Relaxed structures: SnGeSi6

Biaxial strain was applied to SnGeSi6 in the (001) plane. Positive strain is tensile. The atoms and the rest of the lattice relaxed, so that the only stress is the imposed one.

SnGeSi6 (P-42m), -2.4% biaxial strain in the (001) plane, relaxed in r2SCAN (VASP):
{"group": "P-42m", "cell": {"a": 5.47, "c": 5.711}, "sites": [["Ge", "1a", 0, 0, 0], ["Si", "2f", 0, 0.5, 0.5], ["Si", "4n", 0.2409, 0.2409, 0.7355], ["Sn", "1d", 0.5, 0.5, 0]]}

SnGeSi6 (P-42m), -2.4% biaxial strain in the (001) plane, relaxed in PBEsol (Quantum ESPRESSO):
{"group": "P-42m", "cell": {"a": 5.459, "c": 5.71}, "sites": [["Ge", "1a", 0, 0, 0], ["Si", "2f", 0, 0.5, 0.5], ["Si", "4n", 0.2406, 0.2406, 0.735], ["Sn", "1d", 0.5, 0.5, 0]]}

SnGeSi6 (P-42m), -1.2% biaxial strain in the (001) plane, relaxed in r2SCAN (VASP):
{"group": "P-42m", "cell": {"a": 5.537, "c": 5.661}, "sites": [["Ge", "1a", 0, 0, 0], ["Si", "2f", 0, 0.5, 0.5], ["Si", "4n", 0.2411, 0.2411, 0.7355], ["Sn", "1d", 0.5, 0.5, 0]]}

SnGeSi6 (P-42m), -1.2% biaxial strain in the (001) plane, relaxed in PBEsol (Quantum ESPRESSO):
{"group": "P-42m", "cell": {"a": 5.527, "c": 5.656}, "sites": [["Ge", "1a", 0, 0, 0], ["Si", "2f", 0, 0.5, 0.5], ["Si", "4n", 0.2407, 0.2407, 0.735], ["Sn", "1d", 0.5, 0.5, 0]]}

SnGeSi6 (P-42m), +1.2% biaxial strain in the (001) plane, relaxed in r2SCAN (VASP):
{"group": "P-42m", "cell": {"a": 5.672, "c": 5.559}, "sites": [["Ge", "1a", 0, 0, 0], ["Si", "2f", 0, 0.5, 0.5], ["Si", "4n", 0.2413, 0.2413, 0.7355], ["Sn", "1d", 0.5, 0.5, 0]]}

SnGeSi6 (P-42m), +1.2% biaxial strain in the (001) plane, relaxed in PBEsol (Quantum ESPRESSO):
{"group": "P-42m", "cell": {"a": 5.661, "c": 5.544}, "sites": [["Ge", "1a", 0, 0, 0], ["Si", "2f", 0, 0.5, 0.5], ["Si", "4n", 0.2411, 0.2411, 0.7351], ["Sn", "1d", 0.5, 0.5, 0]]}

SnGeSi6 (P-42m), +2.4% biaxial strain in the (001) plane, relaxed in r2SCAN (VASP):
{"group": "P-42m", "cell": {"a": 5.739, "c": 5.508}, "sites": [["Ge", "1a", 0, 0, 0], ["Si", "2f", 0, 0.5, 0.5], ["Si", "4n", 0.2414, 0.2414, 0.7355], ["Sn", "1d", 0.5, 0.5, 0]]}

SnGeSi6 (P-42m), +2.4% biaxial strain in the (001) plane, relaxed in PBEsol (Quantum ESPRESSO):
{"group": "P-42m", "cell": {"a": 5.728, "c": 5.487}, "sites": [["Ge", "1a", 0, 0, 0], ["Si", "2f", 0, 0.5, 0.5], ["Si", "4n", 0.2412, 0.2412, 0.735], ["Sn", "1d", 0.5, 0.5, 0]]}

SnGeSi6 (P-42m), +2.4% biaxial strain in the (001) plane, other dimensions held, relaxed in r2SCAN (VASP):
{"group": "P-42m", "cell": {"a": 5.739, "c": 5.611}, "sites": [["Ge", "1a", 0, 0, 0], ["Si", "2f", 0, 0.5, 0.5], ["Si", "4n", 0.2416, 0.2416, 0.7357], ["Sn", "1d", 0.5, 0.5, 0]]}

SnGeSi6 (P-42m), +2.4% biaxial strain in the (001) plane, other dimensions held, relaxed in PBEsol (Quantum ESPRESSO):
{"group": "P-42m", "cell": {"a": 5.728, "c": 5.6}, "sites": [["Ge", "1a", 0, 0, 0], ["Si", "2f", 0, 0.5, 0.5], ["Si", "4n", 0.2414, 0.2414, 0.7354], ["Sn", "1d", 0.5, 0.5, 0]]}
